Relaxed structures: Y6SiS5

The amount of Se in Y6SiS5 was varied, by putting it in place of one S atom (site 2 of 3) in cells of 48 and 12 atoms. In each cell the atoms and the lattice relaxed.

Y6SiS5 (C2/m), relaxed in HSE06:
{"group": "C2/m", "cell": {"a": 6.82, "b": 11.82, "c": 6.829, "beta": 109.41}, "sites": [["S", "2d", 0, 0.5, 0.5], ["S", "4g", 0, 0.3332, 0], ["S", "4h", 0, 0.1678, 0.5], ["Si", "2a", 0, 0, 0], ["Y", "4i", 0.2471, 0, 0.7535], ["Y", "8j", 0.2468, 0.1647, 0.2472]]}

Se substituting for S (site 2 of 3) in Y6SiS5 (C2/m), 5% Se, relaxed in r2SCAN:
48
Lattice="-5.7189 5.9538 6.4653 -5.7189 -5.9538 6.4653 7.9961 5.9538 6.4537" pbc="T T T"
S -1.146 2.001 3.231
Y -3.442 1.904 4.83
Y 0.067 4.003 4.823
Y -3.424 -1.96 4.865
Y -0.032 -0.003 4.868
Si -5.722 -5.949 6.469
Si -2.29 -0.007 6.462
S -5.719 1.987 6.47
S 1.139 1.987 6.455
Se -2.29 3.965 6.462
S 4.567 3.964 6.457
Y 2.263 3.998 8.05
Y 5.731 5.956 8.048
Y -4.593 -3.994 8.063
Y -1.157 -1.96 8.059
Y -4.548 -0.003 8.057
Y -1.139 1.904 8.095
Y -4.647 4.003 8.102
Y -1.089 6.003 8.09
S -3.412 -2.002 9.683
S -6.864 0.003 9.695
S 0.006 -0.016 9.703
S -3.435 2.001 9.694
S 3.406 2.015 9.674
S -6.888 3.952 9.707
S -0.007 3.953 9.688
S 3.41 5.938 9.676
S -3.435 5.957 9.695
S 0.01 7.969 9.704
Y -9.211 0.049 11.301
Y -2.315 0.002 11.331
Y -5.706 1.96 11.327
Y 1.144 1.959 11.325
Y -2.276 3.998 11.323
Y 1.106 5.951 11.33
Y -2.275 7.909 11.326
Y 1.152 9.952 11.329
Si -4.578 0.005 12.921
S -8.009 1.991 12.928
S -1.152 1.992 12.922
S -4.576 3.964 12.923
S 2.273 3.964 12.921
Si -1.152 5.953 12.922
Y -3.447 1.959 14.519
Y -0.027 3.998 14.521
Y -3.409 5.951 14.514
Y -0.028 7.909 14.518
S -2.296 3.953 16.156

Se substituting for S (site 2 of 3) in Y6SiS5 (C2/m), 5% Se, relaxed in PBEsol:
48
Lattice="-5.6446 5.8761 6.3836 -5.6446 -5.8761 6.3836 7.8894 5.8761 6.3697" pbc="T T T"
Si -0.001 0.005 0.005
S -1.132 1.963 3.19
Y 0.058 3.934 4.745
Y -3.39 -1.95 4.792
Y -0.013 -0.003 4.794
Y -3.408 1.893 4.754
Si -2.261 -0.006 6.38
S -5.644 1.963 6.389
S 1.122 1.963 6.371
Se -2.261 3.91 6.38
S 4.506 3.91 6.373
Y -4.523 -3.925 7.975
Y -1.132 -1.95 7.968
Y -4.51 -0.003 7.966
Y -1.114 1.893 8.006
Y -4.58 3.934 8.015
Y 2.239 3.93 7.956
Y -1.095 5.927 7.998
Y 5.634 5.878 7.955
S 3.357 1.979 9.548
S 3.361 5.858 9.549
S -3.365 -1.963 9.558
S -6.776 0.002 9.573
S 0.006 -0.018 9.581
S -3.39 1.963 9.57
S -6.802 3.913 9.585
S -0.009 3.913 9.563
S -3.391 5.878 9.571
S 0.01 7.855 9.581
Y -9.071 0.051 11.145
Y -2.267 0.002 11.175
Y 1.117 1.949 11.167
Y -5.643 1.951 11.169
Y -2.257 3.93 11.166
Y 1.109 5.874 11.175
Y -2.257 7.821 11.168
Y 1.128 9.806 11.174
Si -4.521 0.005 12.755
S -7.906 1.968 12.764
S -1.139 1.967 12.757
S -4.517 3.91 12.758
S 2.24 3.91 12.756
Si -1.139 5.875 12.757
Y -3.394 1.949 14.347
Y -0.02 3.93 14.348
Y -3.386 5.874 14.339
Y -0.021 7.821 14.346
S -2.268 3.913 15.951

Se substituting for S (site 2 of 3) in Y6SiS5 (C2/m), 5% Se, relaxed in HSE06:
48
Lattice="-5.6987 5.9296 6.4414 -5.6987 -5.9296 6.4414 7.9691 5.9296 6.4311" pbc="T T T"
S -1.142 1.993 3.22
Y -3.413 -1.954 4.845
Y -0.029 -0.004 4.848
Y -3.432 1.897 4.81
Y 0.066 3.984 4.803
Si -5.701 -5.924 6.445
Si -2.282 -0.007 6.439
S -5.699 1.98 6.446
S 1.135 1.98 6.432
Se -2.282 3.948 6.439
S 4.552 3.947 6.434
Y -4.575 -3.975 8.037
Y -1.151 -1.954 8.033
Y -4.535 -0.004 8.03
Y 2.258 3.98 8.023
Y 5.71 5.932 8.021
Y -1.132 1.897 8.068
Y -4.63 3.984 8.075
Y -1.087 5.98 8.063
S -3.398 -1.994 9.648
S 3.394 2.007 9.639
S 3.398 5.913 9.641
S -6.84 0.003 9.66
S 0.007 -0.017 9.668
S -3.422 1.993 9.658
S -6.864 3.936 9.671
S -0.007 3.937 9.652
S -3.422 5.932 9.659
S 0.012 7.937 9.67
Y -2.304 0.002 11.287
Y -9.175 0.05 11.256
Y -5.687 1.955 11.282
Y 1.139 1.953 11.281
Y -2.268 3.979 11.28
Y 1.106 5.927 11.287
Y -2.268 7.879 11.282
Y 1.148 9.909 11.286
Si -4.561 0.005 12.874
S -7.98 1.984 12.88
S -1.146 1.984 12.875
S -4.559 3.947 12.876
S 2.266 3.947 12.874
Si -1.146 5.929 12.875
Y -3.432 1.953 14.469
Y -0.025 3.979 14.47
Y -3.399 5.927 14.463
Y -0.025 7.879 14.468
S -2.286 3.937 16.098

Se substituting for S (site 2 of 3) in Y6SiS5 (C2/m), 20% Se, relaxed in r2SCAN:
12
Lattice="6.9072 0 -0.0005 -2.3017 0 6.4873 3.4536 -5.9815 -0.0002" pbc="T T T"
Si 3.454 -5.979 0
S 6.907 -3.99 0
Se 3.454 -1.995 0
Y 8.123 -5.932 1.631
Y 4.616 -4.066 1.637
Y 1.076 -1.964 1.637
S 2.303 -3.947 3.243
S 5.756 -2.008 3.243
S 2.303 -0.028 3.243
Y 6.897 -4.066 4.849
Y 3.53 -1.964 4.85
Y 3.39 -5.932 4.856

Se substituting for S (site 2 of 3) in Y6SiS5 (C2/m), 20% Se, relaxed in PBEsol:
12
Lattice="6.8167 0 0.0008 -2.2703 0 6.4071 3.4083 -5.8977 0.0004" pbc="T T T"
Si 3.408 -5.893 0
S 6.817 -3.934 0.001
Se 3.408 -1.97 0
Y 7.994 -5.848 1.627
Y 4.568 -3.991 1.636
Y 1.07 -1.956 1.631
S 2.273 -3.898 3.204
S 5.682 -1.967 3.204
S 2.273 -0.033 3.204
Y 3.369 -5.848 4.782
Y 6.795 -3.991 4.773
Y 3.476 -1.956 4.777

Se substituting for S (site 2 of 3) in Y6SiS5 (C2/m), 20% Se, relaxed in HSE06:
12
Lattice="6.8816 0 -0.0002 -2.2929 0 6.4638 3.4408 -5.9594 -0.0001" pbc="T T T"
Si 3.441 -5.956 0
S 6.882 -3.975 0
Se 3.441 -1.988 0
Y 8.09 -5.909 1.628
Y 4.601 -4.05 1.636
Y 1.071 -1.959 1.634
S 2.294 -3.932 3.232
S 5.735 -1.999 3.232
S 2.294 -0.029 3.232
Y 3.38 -5.909 4.835
Y 6.869 -4.05 4.827
Y 3.518 -1.959 4.829
